Relaxed structures from a DFT study of Ca on Mg's site in MgO (Fm-3m)

They can include metastable forms and reference structures, such as a clean host or a free molecule. Learned potentials proposed many of the starting structures, and made any amorphous part.

A periodic cell (CaMg38O39), relaxed in r2SCAN:
78
Lattice="-6.306 4.204 6.306 -6.306 -6.306 4.204 6.306 4.204 6.306" pbc="T T T"
O -2.102 -2.102 2.096
Mg -2.126 -0.001 2.121
O 0.002 -0.004 2.225
Mg -4.18 -4.18 4.199
O -4.191 -2.092 4.196
Mg -2.097 -2.099 4.2
Mg -4.205 -0.002 4.205
O -2.112 0 4.211
Mg 0.001 0.003 4.23
O -4.202 2.102 4.201
Mg -2.095 2.1 4.204
O 0.001 2.112 4.212
Mg 2.099 2.1 4.204
Mg -6.304 -4.185 6.327
O -4.202 -4.208 6.3
O -6.306 -2.1 6.309
Mg -4.206 -2.104 6.296
O -2.112 -2.107 6.29
Mg -6.306 -0.033 6.306
O -4.193 -0.012 6.305
Mg -2.099 -0.007 6.302
O 0.001 0.004 6.297
O -6.305 1.973 6.299
Mg -4.177 2.076 6.303
O -2.089 2.089 6.304
Mg 0.001 2.101 6.302
O 2.091 2.088 6.304
O 0.002 4.201 6.303
Mg 2.071 4.202 6.302
O -8.397 -2.107 8.392
Mg -6.306 -2.103 8.406
O -4.215 -2.107 8.392
Mg -2.128 -2.103 8.378
Mg -8.402 -0.006 8.403
O -6.304 -0.013 8.414
Mg -4.207 -0.006 8.404
O -2.1 -0.001 8.406
Mg 0.001 0.023 8.382
Mg -6.306 2.075 8.424
O -4.204 2.102 8.401
Mg -2.097 2.106 8.404
O 0 2.111 8.393
Mg 2.098 2.104 8.403
Mg -4.177 4.204 8.427
O -2.089 4.206 8.414
Mg 0.001 4.201 8.403
O 2.092 4.204 8.415
O -10.379 -2.103 10.504
Mg -8.372 -2.104 10.505
O -2.228 -2.104 10.505
O -8.398 0.009 10.502
Mg -6.307 -0.005 10.506
O -4.217 0.009 10.503
Mg -2.129 0.023 10.505
O -0.002 0.126 10.507
O -6.303 2.093 10.509
Mg -4.203 2.105 10.505
O -2.11 2.111 10.502
Mg 0.003 2.132 10.502
O -4.192 4.204 10.516
Mg -2.098 4.203 10.51
O 0.001 4.199 10.499
O -2.1 6.308 10.507
Mg 0.002 6.283 10.479
Mg -8.402 -0.001 12.603
O -6.304 -0.013 12.596
Mg -4.206 -0.003 12.603
O -2.1 -0.004 12.606
Mg -6.306 2.095 12.576
O -4.193 2.097 12.596
Mg -2.1 2.1 12.602
Mg -4.205 4.196 12.607
O -2.112 4.191 12.61
Mg -2.127 6.28 12.609
O -6.306 2.1 14.582
Mg -4.178 2.098 14.684
O -4.202 4.199 14.712
Ca -6.305 2.102 16.813

A periodic cell (CaMg38O39, charge +2), relaxed in r2SCAN:
78
Lattice="-6.306 4.204 6.306 -6.306 -6.306 4.204 6.306 4.204 6.306" pbc="T T T"
O -2.091 -2.06 2.055
O 0.014 -0.001 2.224
Mg -2.077 0.063 2.186
Mg -3.993 -4.204 4.199
O -4.243 -2.151 4.183
Mg -2.079 -2.075 4.2
Mg -4.199 0.003 4.203
O -2.119 0.007 4.218
Mg 0.006 0.019 4.237
O -4.222 2.111 4.24
Mg -2.111 2.127 4.228
O 0.01 2.122 4.229
Mg 2.111 2.123 4.223
O -6.306 -2.159 6.246
O -4.233 -4.206 6.258
Mg -4.2 -2.127 6.283
O -2.109 -2.111 6.281
Mg -6.29 -0.076 6.31
O -4.202 -0.052 6.289
Mg -2.105 -0.008 6.285
O 0.008 0.008 6.292
O -6.332 1.886 6.315
Mg -4.113 1.999 6.308
O -2.074 2.09 6.303
Mg -0.002 2.086 6.308
O 2.154 2.144 6.325
Ca -6.069 3.971 6.309
Mg -2.03 4.195 6.306
O -0.013 4.185 6.323
Mg -6.358 -4.23 6.392
Mg -2.078 -2.045 8.321
Mg -0.055 -0.028 8.324
O -8.382 -2.093 8.402
Mg -6.31 -2.114 8.41
Mg -8.375 -0.026 8.411
O -6.299 -0.04 8.411
Mg -4.226 -0.006 8.375
O -2.152 0.047 8.354
O -4.219 2.122 8.391
Mg -2.107 2.128 8.375
O -0.003 2.061 8.444
Mg 2.107 2.101 8.408
O -2.078 4.228 8.431
Mg -0.006 4.211 8.409
O 2.138 4.213 8.37
O -4.168 -2.1 8.451
Mg -6.307 2.055 8.454
Mg -4.152 4.225 8.455
O -10.293 -2.065 10.513
Mg -4.347 -2.08 10.516
O -1.749 -1.528 10.511
O -0.575 -0.354 10.51
O -8.34 0.037 10.498
Mg -6.314 0.014 10.516
O -4.284 0.016 10.505
Mg -2.387 0.28 10.5
O -6.312 2.113 10.517
Mg -4.269 2.185 10.507
O -2.119 2.179 10.496
Mg -0.023 2.232 10.489
O -4.188 4.245 10.531
Mg -2.108 4.219 10.511
O 0.008 4.208 10.489
Mg 0 6.265 10.47
O -2.093 6.358 10.569
Mg -8.376 0.009 12.616
O -6.302 -0.018 12.609
Mg -4.227 0.013 12.644
Mg -6.296 2.085 12.581
O -4.203 2.106 12.59
Mg -2.113 2.103 12.632
O -2.12 4.143 12.626
Mg -4.217 4.186 12.619
Mg -2.096 6.106 12.623
O -2.153 0.045 12.666
O -6.294 2.091 14.596
Mg -4.153 2.106 14.668
O -4.237 4.197 14.761

A periodic cell (CaMg79O80), relaxed in r2SCAN:
160
Lattice="-4.204 8.408 8.408 -8.408 8.408 -4.204 -4.204 -8.408 8.408" pbc="T T T"
O -4.204 4.204 -2.102
Mg -8.41 6.278 -2.076
O -6.308 6.305 -2.101
O -8.41 8.408 -1.98
Ca 0 0 0
O -4.218 2.115 -0.003
Mg -2.129 2.13 -0.002
Mg -8.409 4.197 0.008
O -6.309 4.206 0
Mg -4.212 4.211 -0.001
O -8.41 6.293 0.013
Mg -6.308 6.306 0.006
Mg -8.411 8.408 0.03
Mg -6.306 0 2.102
O -4.219 0 2.112
Mg -2.131 0.001 2.127
O -10.509 2.103 2.104
Mg -8.402 2.102 2.104
O -6.306 2.104 2.102
Mg -4.21 2.102 2.1
O -2.103 2.103 2.1
Mg -10.51 4.211 2.103
O -8.408 4.202 2.105
Mg -6.306 4.204 2.102
O -4.205 4.202 2.099
O -10.512 6.309 2.104
Mg -8.409 6.302 2.104
O -6.306 6.305 2.102
Mg -10.517 8.408 2.102
O -8.412 8.408 2.103
Mg -6.306 8.408 2.102
O -10.512 10.507 2.103
Mg -8.409 10.514 2.104
Mg -10.51 12.605 2.103
O -2.102 -4.204 4.204
Mg -6.304 -2.106 4.205
O -4.206 -2.1 4.201
Mg -2.104 -2.102 4.209
O -10.388 0 4.205
Mg -8.378 0 4.207
O -6.304 0 4.208
Mg -4.212 0 4.209
O -2.117 0 4.216
Mg -10.484 2.13 4.205
O -8.395 2.115 4.206
Mg -6.305 2.106 4.205
O -4.206 2.1 4.201
Mg -2.104 2.102 4.208
O -10.497 4.22 4.205
Mg -8.4 4.211 4.205
O -6.303 4.206 4.204
Mg -4.203 4.198 4.197
O -2.102 4.204 4.204
Mg -10.507 6.31 4.204
O -8.405 6.308 4.202
Mg -6.304 6.306 4.198
O -4.202 6.293 4.19
O -10.512 8.408 4.199
Mg -8.413 8.408 4.197
O -6.317 8.408 4.189
Mg -10.507 10.507 4.203
O -8.406 10.508 4.202
O -10.497 12.597 4.205
Mg -6.305 -4.197 6.305
O -4.203 -4.188 6.292
Mg -8.404 -2.102 6.308
O -6.305 -2.099 6.307
Mg -4.205 -2.098 6.303
Mg -10.485 0 6.334
O -8.396 0 6.321
Mg -6.306 0 6.313
O -4.209 0 6.308
Mg -12.614 2.13 6.332
O -10.512 2.103 6.306
Mg -8.404 2.102 6.308
O -6.305 2.099 6.307
Mg -4.205 2.098 6.303
O -12.614 4.22 6.319
Mg -10.512 4.211 6.306
O -8.408 4.204 6.306
Mg -6.305 4.198 6.306
O -4.203 4.188 6.293
Mg -12.612 6.31 6.309
O -10.512 6.309 6.305
Mg -8.413 6.306 6.304
O -6.304 6.306 6.305
Mg -4.202 6.278 6.28
O -12.607 8.408 6.304
Mg -10.511 8.408 6.299
O -8.421 8.408 6.291
Mg -6.332 8.408 6.278
Mg -12.612 10.506 6.309
O -10.512 10.507 6.305
Mg -8.412 10.51 6.304
O -12.613 12.596 6.319
Mg -10.511 12.605 6.306
O -4.204 -6.185 8.407
O -6.319 -4.188 8.407
Mg -4.204 -4.174 8.408
O -8.411 -2.1 8.409
Mg -6.309 -2.098 8.408
O -4.204 -2.097 8.408
O -10.5 0 8.422
Mg -8.403 0 8.415
O -6.304 0 8.413
Mg -4.204 0 8.408
O -12.615 2.115 8.421
Mg -10.513 2.102 8.414
O -8.411 2.1 8.409
Mg -6.309 2.099 8.408
O -4.204 2.097 8.408
Mg -12.614 4.211 8.415
O -10.513 4.202 8.408
Mg -8.416 4.197 8.406
O -6.319 4.188 8.406
Mg -4.204 4.174 8.408
O -4.204 6.185 8.408
O -12.611 6.308 8.41
Mg -10.512 6.302 8.407
O -8.422 6.293 8.405
Mg -6.333 6.278 8.407
O -14.699 8.408 8.395
Mg -12.605 8.408 8.403
O -10.512 8.408 8.404
Mg -8.438 8.408 8.405
O -6.429 8.408 8.407
O -12.611 10.508 8.411
Mg -10.512 10.514 8.407
Mg -6.307 -4.197 10.508
Mg -8.408 -2.106 10.508
O -6.305 -2.099 10.508
O -8.404 0 10.508
Mg -6.299 0 10.509
O -10.51 2.104 10.51
Mg -8.408 2.106 10.508
O -6.305 2.099 10.508
O -12.612 4.206 10.513
Mg -10.51 4.204 10.51
O -8.409 4.206 10.507
Mg -6.307 4.197 10.509
O -14.713 6.305 10.512
Mg -12.606 6.306 10.512
O -10.51 6.304 10.51
Mg -8.414 6.306 10.507
O -6.307 6.306 10.508
Mg -14.686 8.408 10.484
O -12.598 8.408 10.499
Mg -6.304 -2.102 12.607
Mg -8.405 0 12.582
Mg -10.508 2.102 12.606
O -8.406 2.115 12.598
Mg -6.304 2.102 12.607
Mg -12.605 4.197 12.613
O -10.507 4.202 12.612
Mg -8.407 4.211 12.604
Mg -14.688 6.278 12.614
O -12.599 6.293 12.614
O -8.407 0 14.592
O -10.508 2.103 14.713
Mg -8.406 2.13 14.688

A periodic cell (CaMg38O39), relaxed in HSE06:
78
Lattice="-6.306 4.204 6.306 -6.306 -6.306 4.204 6.306 4.204 6.306" pbc="T T T"
O -2.101 -2.102 2.096
Mg -2.127 0 2.122
O 0.001 -0.001 2.208
Mg -4.178 -4.182 4.198
O -4.193 -2.095 4.195
Mg -2.099 -2.098 4.202
Mg -4.205 -0.004 4.205
O -2.111 0.002 4.208
Mg 0.001 0.003 4.222
O -4.203 2.102 4.202
Mg -2.097 2.101 4.204
O 0.001 2.113 4.207
Mg 2.099 2.101 4.204
Mg -6.305 -4.182 6.324
O -4.203 -4.207 6.3
O -6.305 -2.097 6.307
Mg -4.205 -2.102 6.296
O -2.111 -2.108 6.293
Mg -6.305 -0.024 6.307
O -4.193 -0.011 6.305
Mg -2.099 -0.008 6.299
O 0.001 0.004 6.295
O -6.305 1.99 6.302
Mg -4.177 2.076 6.303
O -2.091 2.089 6.304
Mg 0.001 2.101 6.298
O 2.093 2.09 6.304
O -4.093 4.202 6.302
Mg -2.078 4.202 6.302
O -8.397 -2.106 8.393
Mg -6.305 -2.1 8.404
O -4.213 -2.106 8.392
Mg -2.127 -2.106 8.38
Mg -8.403 -0.006 8.404
O -6.305 -0.01 8.417
Mg -4.207 -0.006 8.404
O -2.1 -0.004 8.405
Mg 0.001 0.022 8.38
Mg -6.305 2.077 8.427
O -4.204 2.102 8.402
Mg -2.097 2.104 8.403
O 0.001 2.108 8.39
Mg 2.099 2.104 8.403
Mg -4.177 4.204 8.428
O -2.091 4.204 8.415
Mg 0.001 4.199 8.403
O 2.093 4.205 8.414
O -6.305 -2.104 10.506
Mg -4.226 -2.104 10.506
O -2.211 -2.104 10.506
O -8.397 0.009 10.503
Mg -6.305 -0.003 10.509
O -4.214 0.009 10.503
Mg -2.127 0.022 10.504
O 0.001 0.108 10.505
O -6.305 2.094 10.513
Mg -4.204 2.106 10.508
O -2.111 2.109 10.502
Mg 0.001 2.122 10.5
O -4.193 4.206 10.514
Mg -2.099 4.2 10.511
O 0.001 4.195 10.5
O -2.1 6.306 10.508
Mg 0.001 6.28 10.482
Mg -8.403 -0.002 12.604
O -6.305 -0.015 12.599
Mg -4.207 -0.002 12.604
O -2.1 -0.003 12.606
Mg -6.305 2.095 12.586
O -4.193 2.096 12.599
Mg -2.1 2.102 12.602
Mg -4.205 4.197 12.606
O -2.111 4.194 12.611
Mg -2.126 6.28 12.609
O -6.305 2.099 14.6
Mg -4.177 2.099 14.686
O -4.203 4.2 14.711
Ca -6.305 2.1 16.812

A periodic cell (CaMg38O39, charge +1, net moment 1 μB), relaxed in HSE06:
78
Lattice="-6.306 4.204 6.306 -6.306 -6.306 4.204 6.306 4.204 6.306" pbc="T T T"
O -2.096 -2.106 2.096
Mg -2.129 -0.013 2.148
O -0.004 0.002 2.198
Mg -4.172 -4.18 4.201
O -4.195 -2.093 4.195
Mg -2.095 -2.1 4.207
Mg -4.21 0.002 4.211
O -2.109 0.003 4.216
Mg 0.006 0.011 4.216
O -4.205 2.101 4.2
Mg -2.108 2.101 4.2
O 0.007 2.118 4.219
Mg 2.105 2.107 4.166
Mg -6.306 -4.181 6.321
O -4.205 -4.208 6.296
O -6.306 -2.098 6.307
Mg -4.208 -2.102 6.288
O -2.105 -2.103 6.291
Mg -6.294 -0.029 6.308
O -4.195 -0.016 6.307
Mg -2.115 -0.007 6.299
O 0.031 0.039 6.293
O -6.299 1.993 6.302
Mg -4.183 2.073 6.302
O -2.103 2.089 6.306
Mg -0.062 2.124 6.295
O 2.137 2.139 6.304
O 4.057 4.113 6.299
O -8.399 -2.111 8.391
Mg -6.31 -2.098 8.399
O -4.213 -2.106 8.396
Mg -2.131 -2.118 8.353
Mg -8.399 -0.009 8.412
O -6.306 -0.01 8.419
Mg -4.213 0 8.396
O -2.099 -0.014 8.416
Mg 0.005 0.025 8.376
Mg -6.296 2.076 8.438
O -4.204 2.107 8.404
Mg -2.108 2.112 8.402
O 0.012 2.111 8.375
Mg 2.111 2.111 8.437
Mg -4.177 4.203 8.425
O -2.093 4.203 8.409
Mg -0.003 4.201 8.406
O 2.094 4.204 8.409
O -10.416 -2.099 10.499
Mg -8.395 -2.095 10.504
O -6.312 -2.104 10.505
Mg -4.271 -2.038 10.504
O -8.398 0.01 10.503
Mg -6.315 0.006 10.508
O -4.205 0.011 10.502
Mg -2.129 0.077 10.501
O -0.013 0.097 10.495
O -6.302 2.101 10.524
Mg -4.209 2.106 10.501
O -2.112 2.121 10.498
Mg 0.002 2.121 10.503
O -4.191 4.217 10.528
Mg -2.095 4.2 10.502
O 0.001 4.188 10.498
O -2.099 6.3 10.508
Mg 0.008 6.272 10.474
Mg -8.4 -0.009 12.596
O -6.305 -0.018 12.596
Mg -4.208 -0.001 12.61
O -2.1 -0.018 12.588
Mg -6.302 2.081 12.59
O -4.19 2.089 12.597
Mg -2.09 2.098 12.604
Mg -4.183 4.137 12.607
O -2.111 4.184 12.612
Mg -2.051 6.223 12.61
Ca 0.002 8.404 12.608
O -6.311 2.101 14.605
Mg -4.176 2.09 14.688
O -4.203 4.209 14.699

A periodic cell (CaMg38O39, charge +2), relaxed in HSE06:
78
Lattice="-6.306 4.204 6.306 -6.306 -6.306 4.204 6.306 4.204 6.306" pbc="T T T"
O -2.09 -2.059 2.052
O 0.016 -0.004 2.218
Mg -2.074 0.062 2.187
Mg -3.988 -4.205 4.198
O -4.243 -2.152 4.184
Mg -2.079 -2.075 4.198
Mg -4.199 0.002 4.202
O -2.12 0.006 4.219
Mg 0.005 0.017 4.235
O -4.219 2.109 4.24
Mg -2.111 2.128 4.227
O 0.011 2.121 4.229
Mg 2.112 2.124 4.223
O -6.306 -2.162 6.245
O -4.234 -4.206 6.256
Mg -4.202 -2.129 6.283
O -2.109 -2.111 6.28
Mg -6.289 -0.075 6.309
O -4.203 -0.051 6.288
Mg -2.105 -0.007 6.286
O 0.011 0.008 6.292
O -6.334 1.888 6.314
Mg -4.115 2 6.308
O -2.077 2.091 6.302
Mg -0.003 2.085 6.309
O 2.153 2.146 6.324
Ca -6.06 3.962 6.309
Mg -2.034 4.195 6.307
O -0.016 4.184 6.324
Mg -6.359 -4.234 6.395
Mg -2.075 -2.042 8.319
Mg -0.057 -0.029 8.323
O -8.382 -2.092 8.403
Mg -6.31 -2.114 8.409
Mg -8.378 -0.025 8.411
O -6.302 -0.041 8.41
Mg -4.228 -0.008 8.374
O -2.155 0.048 8.355
O -4.216 2.12 8.392
Mg -2.105 2.129 8.374
O -0.002 2.06 8.447
Mg 2.108 2.1 8.407
O -2.078 4.229 8.431
Mg -0.005 4.211 8.409
O 2.141 4.212 8.368
O -4.166 -2.1 8.454
Mg -6.307 2.054 8.452
Mg -4.151 4.225 8.454
O -10.297 -2.065 10.513
Mg -4.352 -2.081 10.517
O -1.706 -1.493 10.511
O -0.61 -0.396 10.511
O -8.337 0.038 10.498
Mg -6.313 0.014 10.516
O -4.283 0.014 10.506
Mg -2.396 0.291 10.501
O -6.311 2.113 10.516
Mg -4.271 2.187 10.507
O -2.116 2.181 10.497
Mg -0.019 2.238 10.491
O -4.19 4.245 10.531
Mg -2.111 4.221 10.51
O 0.007 4.212 10.489
Mg 0.001 6.268 10.472
O -2.093 6.361 10.569
Mg -8.379 0.01 12.617
O -6.304 -0.017 12.61
Mg -4.227 0.011 12.646
Mg -6.296 2.085 12.583
O -4.203 2.106 12.59
Mg -2.112 2.102 12.634
O -2.119 4.141 12.626
Mg -4.214 4.187 12.62
Mg -2.097 6.103 12.622
O -2.155 0.044 12.668
O -6.292 2.091 14.601
Mg -4.153 2.106 14.669
O -4.241 4.197 14.762

A periodic cell (CaMg38O39, charge +2), relaxed in DD-RSH-CAM:
78
Lattice="-6.306 4.204 6.306 -6.306 -6.306 4.204 6.306 4.204 6.306" pbc="T T T"
O -2.086 -2.063 2.053
O 0.015 0.001 2.224
Mg -2.074 0.066 2.196
Mg -3.974 -4.202 4.196
O -4.24 -2.15 4.182
Mg -2.074 -2.075 4.199
Mg -4.198 0.003 4.201
O -2.12 0.005 4.22
Mg 0.008 0.018 4.232
O -4.221 2.109 4.242
Mg -2.114 2.131 4.228
O 0.011 2.124 4.231
Mg 2.116 2.127 4.229
O -6.305 -2.159 6.244
O -4.23 -4.205 6.255
Mg -4.204 -2.132 6.277
O -2.109 -2.112 6.278
Mg -6.285 -0.071 6.311
O -4.203 -0.051 6.285
Mg -2.107 -0.007 6.283
O 0.01 0.01 6.289
O -6.335 1.886 6.315
Mg -4.112 1.996 6.309
O -2.078 2.091 6.299
Mg -0.006 2.083 6.307
O 2.152 2.143 6.324
Ca -6.064 3.966 6.309
Mg -2.038 4.192 6.308
O -0.018 4.183 6.324
Mg -6.361 -4.232 6.404
Mg -2.076 -2.04 8.31
O -2.158 0.048 8.344
Mg -0.061 -0.029 8.314
O -8.379 -2.091 8.403
Mg -6.31 -2.114 8.41
Mg -8.373 -0.029 8.412
O -6.301 -0.042 8.411
Mg -4.228 -0.012 8.374
O -4.218 2.121 8.39
Mg -2.106 2.125 8.373
O -0.005 2.061 8.447
Mg 2.109 2.098 8.407
O -2.076 4.228 8.433
Mg -0.008 4.213 8.409
O 2.14 4.213 8.369
O -4.167 -2.101 8.457
Mg -6.307 2.053 8.454
Mg -4.147 4.23 8.454
O -10.295 -2.06 10.513
Mg -4.363 -2.084 10.52
O -1.699 -1.478 10.512
O -0.626 -0.402 10.51
O -8.333 0.039 10.498
Mg -6.311 0.016 10.516
O -4.282 0.014 10.507
Mg -2.397 0.29 10.499
O -6.31 2.112 10.518
Mg -4.273 2.188 10.506
O -2.119 2.178 10.495
Mg -0.018 2.248 10.489
O -4.189 4.243 10.531
Mg -2.114 4.216 10.507
O 0.007 4.21 10.486
Mg -0.001 6.265 10.472
O -2.092 6.357 10.569
Mg -8.377 0.01 12.618
O -6.305 -0.018 12.611
Mg -4.226 0.011 12.647
Mg -6.293 2.083 12.587
O -4.203 2.108 12.591
Mg -2.11 2.101 12.634
O -2.119 4.139 12.626
Mg -4.215 4.184 12.62
Mg -2.097 6.089 12.623
O -2.156 0.046 12.679
O -6.294 2.094 14.596
Mg -4.151 2.109 14.669
O -4.237 4.195 14.761

A periodic cell (CaMg38O39), relaxed in DD-RSH-CAM:
78
Lattice="-6.306 4.204 6.306 -6.306 -6.306 4.204 6.306 4.204 6.306" pbc="T T T"
O -2.101 -2.102 2.097
Mg -2.13 0 2.124
O 0.001 -0.001 2.211
Mg -4.175 -4.179 4.197
O -4.191 -2.095 4.195
Mg -2.099 -2.098 4.203
Mg -4.205 -0.005 4.206
O -2.112 0.002 4.208
Mg 0.001 0.004 4.219
O -4.203 2.101 4.202
Mg -2.096 2.101 4.204
O 0.001 2.115 4.207
Mg 2.099 2.101 4.204
Mg -6.305 -4.179 6.327
O -4.203 -4.206 6.3
O -6.305 -2.095 6.308
Mg -4.205 -2.1 6.295
O -2.112 -2.108 6.293
Mg -6.305 -0.021 6.307
O -4.192 -0.011 6.305
Mg -2.099 -0.008 6.298
O 0.001 0.005 6.292
O -6.305 1.987 6.302
Mg -4.174 2.073 6.304
O -2.09 2.088 6.304
Mg 0.001 2.102 6.297
O 2.092 2.089 6.304
O -4.09 4.202 6.302
Mg -2.08 4.202 6.302
O 4.093 4.202 6.302
O -8.396 -2.106 8.392
Mg -6.305 -2.099 8.405
O -4.214 -2.106 8.392
Mg -2.13 -2.106 8.377
Mg -8.402 -0.006 8.404
O -6.305 -0.01 8.418
Mg -4.207 -0.006 8.404
O -2.1 -0.004 8.404
Mg 0.002 0.024 8.376
Mg -6.305 2.074 8.431
O -4.204 2.102 8.403
Mg -2.097 2.104 8.403
O 0.001 2.108 8.389
Mg 2.098 2.105 8.403
Mg -4.174 4.204 8.43
O -2.09 4.204 8.415
Mg 0.001 4.198 8.402
O 2.092 4.205 8.415
O -6.305 -2.104 10.505
Mg -4.223 -2.104 10.506
O -8.397 0.01 10.503
Mg -6.305 -0.003 10.51
O -4.214 0.01 10.503
Mg -2.13 0.025 10.504
O 0.001 0.111 10.505
O -6.305 2.093 10.515
Mg -4.205 2.106 10.509
O -2.112 2.109 10.502
Mg 0.001 2.119 10.5
O -4.192 4.206 10.514
Mg -2.099 4.199 10.512
O 0.001 4.192 10.499
O -2.101 6.305 10.508
Mg 0.001 6.277 10.479
Mg -8.402 -0.003 12.603
O -6.305 -0.017 12.599
Mg -4.207 -0.002 12.603
O -2.1 -0.002 12.606
Mg -6.305 2.094 12.588
O -4.192 2.096 12.599
Mg -2.099 2.104 12.602
Mg -4.205 4.196 12.604
O -2.112 4.194 12.612
Mg -2.129 6.277 12.61
O -6.305 2.099 14.597
Mg -4.174 2.098 14.683
O -4.203 4.2 14.71
Ca -6.305 2.1 16.812

A periodic cell (CaMg38O39, charge +1, net moment 1 μB), relaxed in DD-RSH-CAM:
78
Lattice="-6.306 4.204 6.306 -6.306 -6.306 4.204 6.306 4.204 6.306" pbc="T T T"
O -2.105 -2.111 2.092
Mg -2.134 -0.015 2.13
O 0 0.001 2.209
Mg 2.105 2.106 4.119
Mg -4.179 -4.183 4.201
O -4.193 -2.095 4.206
Mg -2.092 -2.096 4.212
Mg -4.206 0.002 4.213
O -2.109 0.003 4.216
Mg 0.007 0.016 4.221
O -4.204 2.096 4.197
Mg -2.109 2.097 4.193
O 0.013 2.121 4.225
Mg -6.311 -4.182 6.321
O -4.205 -4.207 6.29
O -6.305 -2.1 6.308
Mg -4.205 -2.098 6.291
O -2.104 -2.102 6.296
Mg -6.289 -0.035 6.308
O -4.193 -0.015 6.309
Mg -2.113 -0.011 6.301
O 0.057 0.062 6.293
O -6.288 1.982 6.301
Mg -4.182 2.075 6.302
O -2.115 2.09 6.304
Mg -0.121 2.138 6.295
O 2.127 2.123 6.302
O 4.035 4.103 6.299
O -8.401 -2.111 8.391
Mg -6.309 -2.097 8.402
O -4.218 -2.113 8.403
Mg -2.134 -2.116 8.372
Mg -8.398 -0.008 8.41
O -6.302 -0.007 8.421
Mg -4.208 0.004 8.392
O -2.099 -0.007 8.409
Mg 0.008 0.032 8.37
Mg -6.297 2.078 8.445
O -4.206 2.108 8.406
Mg -2.11 2.11 8.408
O 0.015 2.114 8.366
Mg -4.179 4.2 8.42
O -2.096 4.203 8.409
Mg -0.003 4.198 8.405
O 2.089 4.196 8.404
Mg 2.106 2.109 8.484
O -10.41 -2.097 10.498
Mg -8.404 -2.087 10.503
O -6.307 -2.103 10.505
Ca -0.013 -2.1 10.502
Mg -4.261 -1.978 10.504
O -8.401 0.012 10.504
Mg -6.322 0.011 10.509
O -4.21 0.025 10.501
Mg -2.125 0.059 10.498
O -0.01 0.112 10.495
O -6.302 2.102 10.525
Mg -4.206 2.103 10.499
O -2.111 2.114 10.5
Mg -0.002 2.123 10.505
O -4.188 4.223 10.536
Mg -2.095 4.197 10.502
O 0.003 4.189 10.499
O -2.105 6.296 10.512
Mg 0.01 6.272 10.467
Mg -8.397 -0.008 12.597
O -6.304 -0.019 12.595
Mg -4.205 -0.001 12.613
O -2.098 -0.017 12.592
Mg -6.309 2.08 12.59
O -4.188 2.073 12.598
Mg -2.083 2.089 12.605
Mg -4.17 4.066 12.606
O -2.112 4.188 12.611
Mg -2.004 6.228 12.609
O -6.306 2.101 14.593
Mg -4.177 2.085 14.695
O -4.197 4.217 14.687
